Relaxed structures: InGaTe2

In InGaTe2, one In atom in 8 was replaced by Sn or Sb. All runs used one cell of 32 atoms, in which the atoms and the lattice relaxed.

InGaTe2 (I4/mcm), relaxed in WC (SIESTA):
{"group": "I4/mcm", "cell": {"a": 8.274, "c": 6.753}, "sites": [["Ga", "4b", 0, 0.5, 0.25], ["In", "4a", 0, 0, 0.25], ["Te", "8h", 0.1779, 0.3221, 0]]}

Sn substituting for In in InGaTe2 (I4/mcm), 1 in 8, relaxed in r2SCAN (our DFT code) (doubtful: the cell's symmetry or starting geometry may have kept it from a lower structure):
{"group": "I422", "cell": {"a": 12.107, "c": 13.422}, "sites": [["Ga", "8g", 0.2479, 0.2479, 0], ["Ga", "8j", 0.2488, 0.2512, 0.75], ["In", "2a", 0, 0, 0], ["In", "4c", 0, 0.5, 0], ["In", "4d", 0, 0.5, 0.25], ["In", "4e", 0, 0, 0.2458], ["Sn", "2b", 0, 0, 0.5], ["Te", "16k", 0.0797, 0.25, 0.8747], ["Te", "16k", 0.0813, 0.2474, 0.3769]]}

Sn substituting for In in InGaTe2 (I4/mcm), 1 in 8, relaxed in PBEsol (our DFT code) (doubtful: the cell's symmetry or starting geometry may have kept it from a lower structure):
{"group": "I422", "cell": {"a": 11.661, "c": 13.349}, "sites": [["Ga", "8g", 0.2478, 0.2478, 0], ["Ga", "8j", 0.2488, 0.2512, 0.75], ["In", "2a", 0, 0, 0], ["In", "4c", 0, 0.5, 0], ["In", "4d", 0, 0.5, 0.25], ["In", "4e", 0, 0, 0.2455], ["Sn", "2b", 0, 0, 0.5], ["Te", "16k", 0.0715, 0.2505, 0.8746], ["Te", "16k", 0.0733, 0.2468, 0.3769]]}

Sn substituting for In in InGaTe2 (I4/mcm), 1 in 8, relaxed in WC (SIESTA) (doubtful: the cell's symmetry or starting geometry may have kept it from a lower structure):
{"group": "I422", "cell": {"a": 11.594, "c": 13.615}, "sites": [["Ga", "8g", 0.2484, 0.2484, 0], ["Ga", "8j", 0.2488, 0.2512, 0.75], ["In", "2a", 0, 0, 0], ["In", "4c", 0, 0.5, 0], ["In", "4d", 0, 0.5, 0.25], ["In", "4e", 0, 0, 0.2427], ["Sn", "2b", 0, 0, 0.5], ["Te", "16k", 0.0691, 0.2515, 0.8754], ["Te", "16k", 0.07, 0.2459, 0.3774]]}

Sb substituting for In in InGaTe2 (I4/mcm), 1 in 8, relaxed in r2SCAN (our DFT code) (doubtful: the cell's symmetry or starting geometry may have kept it from a lower structure):
{"group": "I422", "cell": {"a": 12.086, "c": 13.463}, "sites": [["Ga", "8g", 0.2471, 0.2471, 0], ["Ga", "8j", 0.2493, 0.2507, 0.75], ["In", "2a", 0, 0, 0], ["In", "4c", 0, 0.5, 0], ["In", "4d", 0, 0.5, 0.25], ["In", "4e", 0, 0, 0.2669], ["Sb", "2b", 0, 0, 0.5], ["Te", "16k", 0.08, 0.2498, 0.8744], ["Te", "16k", 0.0809, 0.25, 0.3779]]}

Sb substituting for In in InGaTe2 (I4/mcm), 1 in 8, relaxed in PBEsol (our DFT code) (doubtful: the cell's symmetry or starting geometry may have kept it from a lower structure):
{"group": "I422", "cell": {"a": 11.664, "c": 13.3}, "sites": [["Ga", "8g", 0.247, 0.247, 0], ["Ga", "8j", 0.2493, 0.2507, 0.25], ["In", "2a", 0, 0, 0], ["In", "4c", 0, 0.5, 0], ["In", "4d", 0, 0.5, 0.25], ["In", "4e", 0, 0, 0.2594], ["Sb", "2b", 0, 0, 0.5], ["Te", "16k", 0.0721, 0.2492, 0.3789], ["Te", "16k", 0.0722, 0.2495, 0.8739]]}

Sb substituting for In in InGaTe2 (I4/mcm), 1 in 8, relaxed in WC (SIESTA) (doubtful: the cell's symmetry or starting geometry may have kept it from a lower structure):
{"group": "I422", "cell": {"a": 11.557, "c": 13.635}, "sites": [["Ga", "8g", 0.2484, 0.2484, 0], ["Ga", "8j", 0.2487, 0.2513, 0.25], ["In", "2a", 0, 0, 0], ["In", "4c", 0, 0.5, 0], ["In", "4d", 0, 0.5, 0.25], ["In", "4e", 0, 0, 0.2442], ["Sb", "2b", 0, 0, 0.5], ["Te", "16k", 0.0679, 0.2441, 0.3791], ["Te", "16k", 0.0698, 0.2515, 0.8746]]}
